Computed properties of Nb2ZnAl3 (R-3m)

Nb2ZnAl3 was derived from Hf2NiAl3 (R-3m) by replacing Hf by Nb, then replacing Ni by Zn.

Structure relaxed by r2SCAN in our DFT code. Also run on that structure: RPA@r2SCAN (VASP). Relaxed separately: the hybrid HSE06 (our DFT code) and PBEsol (our DFT code).

Computing times, on virtual CPUs of a shared AMD EPYC server
Method | k-points | One run
r2SCAN (our DFT code) | 9×9×9 | 32 s on 1 CPU
PBEsol (our DFT code) | 9×9×9 | 23 s on 1 CPU
r2SCAN (our DFT code, second run) | 9×9×9 | 29 s on 1 CPU
HSE06 (our DFT code) | 9×9×9 | 33 s on 6 CPUs
RPA@r2SCAN (VASP) | n/a | not given
PBEsol+DMFT (w2dynamics) | 10×10×10 | not given
One run is the wall time to compute the 6-atom cell from scratch, at fixed geometry with those k-points, plus any analysis of its bands, orbitals and charges, which differs between methods. The RPA's time for a cell covers about twenty starts of its program, on the primitive cell and several k-meshes, which count as one run. DMFT's k-points and times are for primitive cells, which can have fewer atoms, and one run covers its bands and all the iterations of its loop.

The RPA's numerical error is about 5 meV per atom in a crystal with a clear gap and 15 in one without, or at times three times that, so it doesn't resolve smaller differences. HSE06 tends to make a metal's bands too wide and its moments too large, so a GGA is often nearer to measurement. The density of states is a broadened average over interpolated bands, and can be 20% or more from the value at the Fermi level itself.

{"space_group": "R-3m (No. 166, hexagonal axes)", "abc_angstrom": [5.135, 5.135, 12.144], "angles": [90, 90, 120], "sites": [["Al", "9d", 0, 0.5, 0.5], ["Zn", "3a", 0, 0, 0], ["Nb", "6c", 0, 0, 0.3768]]}

Property | r2SCAN | HSE06 | PBEsol | RPA@r2SCAN
Formation energy (eV/atom) | −0.411 | −0.393 | −0.338 | −0.344
Volume per atom (Å³) | 15.41 | 15.39 | 15.21 | n/a
Bulk modulus (GPa) | 154 | 153 | 153 | n/a
Density of states at E_F (states/eV per atom) | 0.27 | 0.23 | 0.29 | n/a
Shear modulus (GPa) | 116 | 115 | 112 | n/a
Debye temperature from elasticity (K) | 582 | 580 | 570 | n/a
Highest phonon at Γ (cm⁻¹) | n/a | 528 | 534 | n/a

It has no band gap in r2SCAN, and the states at the Fermi level are mainly Nb d. It has none in HSE06 either. Dynamical mean-field theory (PBEsol+DMFT in w2dynamics; U = 3 eV and J = 0.48 eV on Nb d) describes the paramagnet at 600 K. Such results depend on U and J. The paramagnet is a Fermi liquid. It has a mass enhancement of 1.1 and no large unscreened d moment.

At 0 K, PBEsol finds no imaginary vibration at the zone centre.